Relaxed structures: LuVO4

In LuVO4, one Lu atom in 6 was replaced by Ag, In or Sb. All runs used one cell of 36 atoms, in which the atoms and the lattice relaxed.

Ag substituting for Lu in LuVO4 (I41/amd), 1 in 6, spin-polarized, relaxed in r2SCAN:
{"group": "I-4m2", "cell": {"a": 6.999, "c": 18.777}, "sites": [["Ag", "2d", 0, 0.5, 0.75], ["Lu", "2b", 0, 0, 0.5], ["Lu", "4e", 0, 0, 0.1663], ["Lu", "4f", 0, 0.5, 0.0851], ["O", "8i", 0, 0.1862, 0.3896], ["O", "8i", 0, 0.1864, 0.7285], ["O", "8i", 0, 0.1876, 0.0581], ["O", "8i", 0, 0.3047, 0.8667], ["O", "8i", 0, 0.3124, 0.5216], ["O", "8i", 0, 0.3134, 0.1916], ["V", "2a", 0, 0, 0], ["V", "2c", 0, 0.5, 0.25], ["V", "4e", 0, 0, 0.3308], ["V", "4f", 0, 0.5, 0.5797]]}

Ag substituting for Lu in LuVO4 (I41/amd), 1 in 6, spin-polarized, relaxed in PBEsol (doubtful):
{"group": "I-4m2", "cell": {"a": 6.962, "c": 18.737}, "sites": [["Ag", "2d", 0, 0.5, 0.75], ["Lu", "2b", 0, 0, 0.5], ["Lu", "4e", 0, 0, 0.164], ["Lu", "4f", 0, 0.5, 0.0853], ["O", "8i", 0, 0.1863, 0.3878], ["O", "8i", 0, 0.1888, 0.058], ["O", "8i", 0, 0.1889, 0.7309], ["O", "8i", 0, 0.303, 0.8687], ["O", "8i", 0, 0.3111, 0.52], ["O", "8i", 0, 0.3123, 0.1914], ["V", "2a", 0, 0, 0], ["V", "2c", 0, 0.5, 0.25], ["V", "4e", 0, 0, 0.3291], ["V", "4f", 0, 0.5, 0.5786]]}

Ag substituting for Lu in LuVO4 (I41/amd), 1 in 6, spin-polarized, relaxed in r2SCAN+D3(BJ)-ATM (doubtful):
{"group": "I-4m2", "cell": {"a": 6.98, "c": 18.761}, "sites": [["Ag", "2d", 0, 0.5, 0.75], ["Lu", "2b", 0, 0, 0.5], ["Lu", "4e", 0, 0, 0.1661], ["Lu", "4f", 0, 0.5, 0.0854], ["O", "8i", 0, 0.1864, 0.3893], ["O", "8i", 0, 0.187, 0.7289], ["O", "8i", 0, 0.1879, 0.0581], ["O", "8i", 0, 0.304, 0.8675], ["O", "8i", 0, 0.312, 0.5212], ["O", "8i", 0, 0.3131, 0.1915], ["V", "2a", 0, 0, 0], ["V", "2c", 0, 0.5, 0.25], ["V", "4e", 0, 0, 0.3304], ["V", "4f", 0, 0.5, 0.5792]]}

In substituting for Lu in LuVO4 (I41/amd), 1 in 6, relaxed in r2SCAN:
{"group": "I-4m2", "cell": {"a": 6.985, "c": 18.68}, "sites": [["In", "2d", 0, 0.5, 0.75], ["Lu", "2b", 0, 0, 0.5], ["Lu", "4e", 0, 0, 0.1657], ["Lu", "4f", 0, 0.5, 0.0836], ["O", "8i", 0, 0.1863, 0.3907], ["O", "8i", 0, 0.1876, 0.0583], ["O", "8i", 0, 0.1906, 0.7261], ["O", "8i", 0, 0.3106, 0.8598], ["O", "8i", 0, 0.3126, 0.5242], ["O", "8i", 0, 0.3127, 0.1915], ["V", "2a", 0, 0, 0], ["V", "2c", 0, 0.5, 0.25], ["V", "4e", 0, 0, 0.3321], ["V", "4f", 0, 0.5, 0.5829]]}

In substituting for Lu in LuVO4 (I41/amd), 1 in 6, relaxed in PBEsol:
{"group": "I-4m2", "cell": {"a": 6.978, "c": 18.57}, "sites": [["In", "2d", 0, 0.5, 0.75], ["Lu", "2b", 0, 0, 0.5], ["Lu", "4e", 0, 0, 0.1656], ["Lu", "4f", 0, 0.5, 0.0836], ["O", "8i", 0, 0.1867, 0.3909], ["O", "8i", 0, 0.1881, 0.0585], ["O", "8i", 0, 0.1906, 0.7265], ["O", "8i", 0, 0.3094, 0.86], ["O", "8i", 0, 0.3122, 0.5238], ["O", "8i", 0, 0.3123, 0.1913], ["V", "2a", 0, 0, 0], ["V", "2c", 0, 0.5, 0.25], ["V", "4e", 0, 0, 0.3321], ["V", "4f", 0, 0.5, 0.5827]]}

In substituting for Lu in LuVO4 (I41/amd), 1 in 6, relaxed in r2SCAN+D3(BJ)-ATM:
{"group": "I-4m2", "cell": {"a": 6.97, "c": 18.649}, "sites": [["In", "2d", 0, 0.5, 0.75], ["Lu", "2b", 0, 0, 0.5], ["Lu", "4e", 0, 0, 0.1657], ["Lu", "4f", 0, 0.5, 0.0836], ["O", "8i", 0, 0.1865, 0.3907], ["O", "8i", 0, 0.1878, 0.0583], ["O", "8i", 0, 0.1908, 0.7261], ["O", "8i", 0, 0.3104, 0.8597], ["O", "8i", 0, 0.3124, 0.5242], ["O", "8i", 0, 0.3125, 0.1915], ["V", "2a", 0, 0, 0], ["V", "2c", 0, 0.5, 0.25], ["V", "4e", 0, 0, 0.3321], ["V", "4f", 0, 0.5, 0.5829]]}

In substituting for Lu in LuVO4 (I41/amd), 1 in 6, relaxed in HSE06:
{"group": "I-4m2", "cell": {"a": 6.999, "c": 18.661}, "sites": [["In", "2d", 0, 0.5, 0.75], ["Lu", "2b", 0, 0, 0.5], ["Lu", "4e", 0, 0, 0.1658], ["Lu", "4f", 0, 0.5, 0.0835], ["O", "8i", 0, 0.1848, 0.3902], ["O", "8i", 0, 0.1861, 0.0579], ["O", "8i", 0, 0.1896, 0.7255], ["O", "8i", 0, 0.3122, 0.8599], ["O", "8i", 0, 0.3141, 0.5248], ["O", "8i", 0, 0.3142, 0.192], ["V", "2a", 0, 0, 0], ["V", "2c", 0, 0.5, 0.25], ["V", "4e", 0, 0, 0.3321], ["V", "4f", 0, 0.5, 0.5832]]}

Sb substituting for Lu in LuVO4 (I41/amd), 1 in 6, relaxed in r2SCAN:
{"group": "I-4m2", "cell": {"a": 7.033, "c": 18.726}, "sites": [["Lu", "2b", 0, 0, 0.5], ["Lu", "4e", 0, 0, 0.1661], ["Lu", "4f", 0, 0.5, 0.0839], ["O", "8i", 0, 0.184, 0.7258], ["O", "8i", 0, 0.1866, 0.0584], ["O", "8i", 0, 0.1869, 0.3918], ["O", "8i", 0, 0.3126, 0.8602], ["O", "8i", 0, 0.3129, 0.5237], ["O", "8i", 0, 0.3134, 0.1916], ["Sb", "2d", 0, 0.5, 0.75], ["V", "2a", 0, 0, 0], ["V", "2c", 0, 0.5, 0.25], ["V", "4e", 0, 0, 0.3337], ["V", "4f", 0, 0.5, 0.5815]]}

Sb substituting for Lu in LuVO4 (I41/amd), 1 in 6, relaxed in PBEsol:
{"group": "I-4m2", "cell": {"a": 7.025, "c": 18.611}, "sites": [["Lu", "2b", 0, 0, 0.5], ["Lu", "4e", 0, 0, 0.1661], ["Lu", "4f", 0, 0.5, 0.0839], ["O", "8i", 0, 0.1839, 0.7262], ["O", "8i", 0, 0.1871, 0.0586], ["O", "8i", 0, 0.1873, 0.3921], ["O", "8i", 0, 0.3123, 0.86], ["O", "8i", 0, 0.3124, 0.5233], ["O", "8i", 0, 0.313, 0.1913], ["Sb", "2d", 0, 0.5, 0.75], ["V", "2a", 0, 0, 0], ["V", "2c", 0, 0.5, 0.25], ["V", "4e", 0, 0, 0.3337], ["V", "4f", 0, 0.5, 0.5814]]}

Sb substituting for Lu in LuVO4 (I41/amd), 1 in 6, relaxed in r2SCAN+D3(BJ)-ATM:
{"group": "I-4m2", "cell": {"a": 7.016, "c": 18.696}, "sites": [["Lu", "2b", 0, 0, 0.5], ["Lu", "4e", 0, 0, 0.1661], ["Lu", "4f", 0, 0.5, 0.0839], ["O", "8i", 0, 0.1843, 0.7259], ["O", "8i", 0, 0.1869, 0.0584], ["O", "8i", 0, 0.1871, 0.3918], ["O", "8i", 0, 0.3125, 0.8601], ["O", "8i", 0, 0.3126, 0.5236], ["O", "8i", 0, 0.3132, 0.1916], ["Sb", "2d", 0, 0.5, 0.75], ["V", "2a", 0, 0, 0], ["V", "2c", 0, 0.5, 0.25], ["V", "4e", 0, 0, 0.3337], ["V", "4f", 0, 0.5, 0.5815]]}

Sb substituting for Lu in LuVO4 (I41/amd), 1 in 6, relaxed in HSE06:
{"group": "I-4m2", "cell": {"a": 7.054, "c": 18.696}, "sites": [["Lu", "2b", 0, 0, 0.5], ["Lu", "4e", 0, 0, 0.1663], ["Lu", "4f", 0, 0.5, 0.0838], ["O", "8i", 0, 0.1827, 0.7251], ["O", "8i", 0, 0.185, 0.058], ["O", "8i", 0, 0.1853, 0.3915], ["O", "8i", 0, 0.3143, 0.8603], ["O", "8i", 0, 0.3146, 0.5243], ["O", "8i", 0, 0.3151, 0.192], ["Sb", "2d", 0, 0.5, 0.75], ["V", "2a", 0, 0, 0], ["V", "2c", 0, 0.5, 0.25], ["V", "4e", 0, 0, 0.3338], ["V", "4f", 0, 0.5, 0.5818]]}
